NiRuAl2 (I-4m2)

NiRuAl2 was modelled from NiCuAl2 (Imm2) by replacing Cu by Ru.

How was it computed?
The geometry is from r2SCAN (our DFT code, 500 eV cutoff) under symmetry constraints. Values from the hybrid HSE06 (our DFT code) and PBEsol (our DFT code) follow a separate relaxation.

Computing times, on virtual CPUs of a shared AMD EPYC server
Method | k-points | One run
r2SCAN (our DFT code) | 10×10×10 | 30 s on 1 CPU
r2SCAN (GPAW) | 10×10×10 | not given
PBEsol (our DFT code) | 10×10×10 | 28 s on 1 CPU
r2SCAN+rVV10 (our DFT code) | 10×10×10 | 25 s on 1 CPU
HSEsol (our DFT code) | 8×8×8 | 59 s on 2 CPUs
HSE06 (our DFT code) | 8×8×8 | 60 s on 2 CPUs
One run is the wall time to compute the 4-atom cell from scratch, at fixed geometry with those k-points, plus any analysis of its bands, orbitals and charges, which differs between methods.

A machine-learned potential finds that this structure, once disturbed, distorts and gains at least 69 meV per atom. The properties listed below are for a state with no moment on Ni. HSE06 tends to make a metal's bands too wide and its moments too large, so a GGA is often nearer to measurement. The density of states is a broadened average over interpolated bands, and can be 20% or more from the value at the Fermi level itself.

Where are the atoms?
data_NiRuAl2
_symmetry_space_group_name_H-M 'I-4m2'
_symmetry_Int_Tables_number 119
_cell_length_a 3.527
_cell_length_b 3.527
_cell_length_c 8.255
_cell_angle_alpha 90
_cell_angle_beta 90
_cell_angle_gamma 90
loop_
_atom_site_label
_atom_site_fract_x
_atom_site_fract_y
_atom_site_fract_z
Al1 0 0 0.5
Al2 0.5 0 0.25
Ni1 0 0 0
Ru1 0 0.5 0.25

What does the calculation predict?
Formation energy (eV/atom): r2SCAN gives −0.485, HSE06 gives −0.535, PBEsol gives −0.454
Volume per atom (Å³): r2SCAN gives 12.84, HSE06 gives 12.77, PBEsol gives 12.79
Density of states at E_F (states/eV per atom): r2SCAN gives 0.94, HSE06 gives 0.48, PBEsol gives 0.98
Highest phonon at Γ (cm⁻¹): HSE06 gives 381, PBEsol gives 365

It has no band gap in r2SCAN, and the states at the Fermi level are mainly Ru d and Ni d. It has none in HSEsol or HSE06 either.

What is known of its stability?
At 0 K, PBEsol finds it unstable against strain, though the hybrid HSEsol in our DFT code finds no imaginary vibration at the zone centre.